Relaxed structures: Co7Si4

In Co7Si4, the spins of the Co atoms were started parallel, alternating in sign from one plane of Co to the next, or absent. The atoms, the lattice and the sizes of the moments relaxed in each state.

Co7Si4 (P-6m2), spins ferromagnetic, relaxed in PBE (VASP):
{"group": "P-6m2", "cell": {"a": 3.846, "c": 9.73}, "sites": [["Co", "1f", "2/3", "1/3", 0.5], ["Co", "2g", 0, 0, 0.1182], ["Co", "2g", 0, 0, 0.3719], ["Co", "2h", "1/3", "2/3", 0.2371], ["Si", "1c", "1/3", "2/3", 0], ["Si", "1d", "1/3", "2/3", 0.5], ["Si", "2i", "2/3", "1/3", 0.2546]]}

Co7Si4 (started in P-6m2), spins alternating (11-20) planes, relaxed in PBE (VASP):
{"group": "Amm2", "cell": {"a": 9.729, "b": 3.852, "c": 6.656}, "sites": [["Co", "2b", 0.5, 0, 0.6659], ["Co", "4c", 0.1183, 0, 0], ["Co", "4c", 0.2364, 0, 0.3336], ["Co", "4c", 0.3712, 0, 0.9998], ["Si", "2a", 0, 0, 0.3339], ["Si", "2b", 0.5, 0, 0.3324], ["Si", "4c", 0.2551, 0, 0.6672]]}

Co7Si4 (P-6m2), no spin, relaxed in PBE (VASP):
{"group": "P-6m2", "cell": {"a": 3.831, "c": 9.777}, "sites": [["Co", "1f", "2/3", "1/3", 0.5], ["Co", "2g", 0, 0, 0.119], ["Co", "2g", 0, 0, 0.3709], ["Co", "2h", "1/3", "2/3", 0.2351], ["Si", "1c", "1/3", "2/3", 0], ["Si", "1d", "1/3", "2/3", 0.5], ["Si", "2i", "2/3", "1/3", 0.2558]]}
